Relaxed structures: InGaAlSb3

Biaxial strain was applied to InGaAlSb3 in the (0001) plane. Positive strain is tensile. Indices refer to the conventional cell of the ordered crystal (P3m1). The atoms and the rest of the lattice relaxed, so that the only stress is the imposed one.

InGaAlSb3 (P3m1), -1.2% biaxial strain in the (0001) plane, relaxed in PBEsol (GPAW):
{"group": "P3m1", "cell": {"a": 4.368, "c": 10.922}, "sites": [["Al", "1a", 0, 0, 0.672], ["Ga", "1b", "1/3", "2/3", 0.9946], ["In", "1c", "2/3", "1/3", 0.3294], ["Sb", "1a", 0, 0, 0.4291], ["Sb", "1b", "1/3", "2/3", 0.7516], ["Sb", "1c", "2/3", "1/3", 0.0733]]}

InGaAlSb3 (P3m1), -2.4% biaxial strain in the (0001) plane, relaxed in PBEsol (GPAW):
{"group": "P3m1", "cell": {"a": 4.314, "c": 10.995}, "sites": [["Al", "1a", 0, 0, 0.6711], ["Ga", "1b", "1/3", "2/3", 0.9936], ["In", "1c", "2/3", "1/3", 0.3282], ["Sb", "1a", 0, 0, 0.4303], ["Sb", "1b", "1/3", "2/3", 0.7527], ["Sb", "1c", "2/3", "1/3", 0.0741]]}

InGaAlSb3 (P3m1), -3.6% biaxial strain in the (0001) plane, relaxed in PBEsol (GPAW):
{"group": "P3m1", "cell": {"a": 4.261, "c": 11.073}, "sites": [["Al", "1a", 0, 0, 0.6702], ["Ga", "1b", "1/3", "2/3", 0.9927], ["In", "1c", "2/3", "1/3", 0.3267], ["Sb", "1a", 0, 0, 0.4314], ["Sb", "1b", "1/3", "2/3", 0.754], ["Sb", "1c", "2/3", "1/3", 0.075]]}

InGaAlSb3 (P3m1), -3.6% biaxial strain in the (0001) plane, other dimensions held, relaxed in PBEsol (GPAW):
{"group": "P3m1", "cell": {"a": 4.261, "c": 10.849}, "sites": [["Al", "1a", 0, 0, 0.6714], ["Ga", "1b", "1/3", "2/3", 0.9936], ["In", "1c", "2/3", "1/3", 0.3276], ["Sb", "1a", 0, 0, 0.4307], ["Sb", "1b", "1/3", "2/3", 0.7528], ["Sb", "1c", "2/3", "1/3", 0.0739]]}
